WV2P3 (P-6m2)

This crystal was built from WMo2P3 (P-6m2; itself made from MoP by substitution) by replacing Mo by V.

How was it computed?
Structure relaxed by PBE in the program VASP. Relaxed separately: the machine-learned potential PET-OMAD-S.

Computing times, on virtual CPUs of a shared server
Method | k-points | One run
PBE (VASP) | 11×11×2 | 3 min on 4 CPUs
PET-OMAD-S | n/a | under 1 s on 1 CPU
One run is the wall time to compute the 12-atom cell from scratch, at fixed geometry with those k-points, plus any analysis of its bands, orbitals and charges, which differs between methods.

The density of states is a broadened average over interpolated bands, and can be 20% or more from the value at the Fermi level itself. The formation energy's elemental references include orthorhombic P.

Where are the atoms?
Hexagonal, P-6m2 (No. 187), with a = 3.182 Å, c = 18.939 Å
P 1a (0, 0, 0), 2g (0, 0, 0.1731), 2g (0, 0, 0.3358), 1b (0, 0, 1/2)
V 2i (2/3, 1/3, 0.2535), 2i (2/3, 1/3, 0.4178)
W 2i (2/3, 1/3, 0.0859)

What does the calculation predict?
Formation energy (eV/atom): PBE gives −0.700, PET-OMAD-S gives −0.804
Volume per atom (Å³): PBE gives 13.84, PET-OMAD-S gives 13.36
Bulk modulus (GPa): PET-OMAD-S gives 198
Density of states within 0.4 eV of E_F (states/eV per atom): PBE gives 0.48

It has no band gap in PBE, and the states at the Fermi level are mainly V d and W d.

What is known of its stability?
At 0 K, PET-OMAD-S finds no imaginary vibration in a supercell of 48 atoms.